Sn2TaS3Te3 (P3m1)

Sn2TaS3Te3 was modelled from Hf2ZrS3Te3 (P3m1; itself made from HfS2 by substitution) by replacing Hf by Sn, then replacing Zr by Ta.

How was it computed?
The geometry is from r2SCAN+rVV10 (our DFT code, 500 eV cutoff) under symmetry constraints. Single-point runs followed with the hybrid HSE06 (our DFT code) and the hybrid HSE12s (our DFT code). Values from rVV10 (our DFT code) follow a separate relaxation.

Computing times, on virtual CPUs of a shared AMD EPYC server
Method | k-points | One run
r2SCAN+rVV10 (our DFT code) | 10×10×2 | 92 s on 1 CPU
rVV10 (our DFT code) | 10×10×2 | 56 s on 1 CPU
r2SCAN (our DFT code) | 10×10×2 | 55 s on 1 CPU
r2SCAN-L (VASP) | 10×10×2 | not given
HSE06 (our DFT code) | 10×10×2 | 79 s on 8 CPUs
HSE12s (our DFT code) | 10×10×2 | 80 s on 8 CPUs
One run is the wall time to compute the 9-atom cell from scratch, at fixed geometry with those k-points, plus any analysis of its bands, orbitals and charges, which differs between methods.

The formation energy's elemental references include the S8 molecule. HSE06 tends to make a metal's bands too wide and its moments too large, so a GGA is often nearer to measurement. HSE12s tends to make a metal's bands too wide and its moments too large, so a GGA is often nearer to measurement. HSE12s is a refit of the screened hybrid HSE06, with more exact exchange of half the range. The density of states is a broadened average over interpolated bands, and can be 20% or more from the value at the Fermi level itself.

Where are the atoms?
The crystal is trigonal (P3m1). Its primitive cell in POSCAR format:
Sn2TaS3Te3
1.0
3.7535 0 0
-1.8768 3.2507 0
0 0 19.23
S Ta Te Sn
3 1 3 2
Direct
0.6667 0.3333 0.2458
0.3333 0.6667 0.0967
0.3333 0.6667 0.3956
0 0 0.0301
0.6667 0.3333 0.5595
0.6667 0.3333 0.9355
0.3333 0.6667 0.758
0 0 0.3202
0 0 0.6585

What does the calculation predict?
Property | Method and value
Formation energy (eV/atom) | r2SCAN+rVV10 gives −0.424, rVV10 gives −0.337
Volume per atom (Å³) | r2SCAN+rVV10 gives 26.07, rVV10 gives 26.62
Bulk modulus (GPa) | rVV10 gives 35
Density of states at E_F (states/eV per atom) | r2SCAN+rVV10 gives 0.54, HSE06 gives 0.43, rVV10 gives 0.59, HSE12s gives 0.45
Shear modulus (GPa) | rVV10 gives 14
Highest phonon at Γ (cm⁻¹) | r2SCAN+rVV10 gives 331, rVV10 gives 314

It has no band gap in r2SCAN+rVV10, and the states at the Fermi level are mainly Ta d and Te p. It has none in HSE06 or HSE12s either.

What is known of its stability?
At 0 K, r2SCAN+rVV10 finds no imaginary vibration at the zone centre.